Monoclinic Ba2La2O5 from first principles

Ba2La2O5 was modelled from Ba2Y2O5 (C2/m) by replacing Y by La.

Method
Our DFT code relaxed the cell in PBEsol, with our DFT code's soft PAW datasets, plane waves to 420 eV, Gaussian smearing of 0.02 eV. That geometry also served for r2SCAN+SOC (VASP). A copy was also relaxed with the hybrid HSE06 (our DFT code).

Computing times, on virtual CPUs of a shared AMD EPYC server
Method | k-points | One run
PBEsol (our DFT code) | 7×7×5 | 22 s on 1 CPU
r2SCAN (our DFT code) | 7×7×5 | 44 s on 1 CPU
MVS (VASP) | 7×7×5 | not given
r2SCAN+SOC (VASP) | 7×7×5 | not given
HSE06 (our DFT code) | 4×4×3 | 98 s on 4 CPUs
DD-r2SCANH (our DFT code) | 4×4×3 | 3.5 min on 2 CPUs
One run is the wall time to compute the 9-atom cell from scratch, at fixed geometry with those k-points, plus any analysis of its bands, orbitals and charges, which differs between methods. One run of DD-r2SCANH (our DFT code) leaves out the run for its permittivity. Semilocal runs correct the energies, forces and stresses of HSE06 (our DFT code) for a coarse k-mesh, and a single run's time leaves them out.

The HSE06 k-mesh is coarse, which can put its gap about 0.05 eV off.

Structure
data_Ba2La2O5
_symmetry_space_group_name_H-M 'C2/m'
_symmetry_Int_Tables_number 12
_cell_length_a 12.965
_cell_length_b 4.349
_cell_length_c 7.407
_cell_angle_alpha 90
_cell_angle_beta 124.54
_cell_angle_gamma 90
loop_
_atom_site_label
_atom_site_fract_x
_atom_site_fract_y
_atom_site_fract_z
O1 0 0 0
O2 0.1217 0 0.7423
O3 0.3415 0 0.6363
La1 0.1084 0 0.4082
Ba1 0.3684 0 0.0104

Ba has 6 O at 2.59 to 2.80 Å; La has 6 O at 2.35 to 2.52 Å.

Properties
Band gap (eV): PBEsol gives 2.84, HSE06 gives 4.25, r2SCAN+SOC gives 3.25
Formation energy (eV/atom): PBEsol gives −3.072, HSE06 gives −3.085
Volume per atom (Å³): PBEsol gives 19.11, HSE06 gives 19.54
Bulk modulus (GPa): PBEsol gives 94
Harmonic-mean electron mass (m_e): PBEsol gives 0.817, HSE06 gives 0.761
Harmonic-mean hole mass (m_e): PBEsol gives 1.21, HSE06 gives 1.21

In PBEsol the gap is indirect; the valence edge is mainly O p; the conduction edge is mainly Ba d and La d.

Stability
At 0 K, PBEsol finds no imaginary vibration at the zone centre.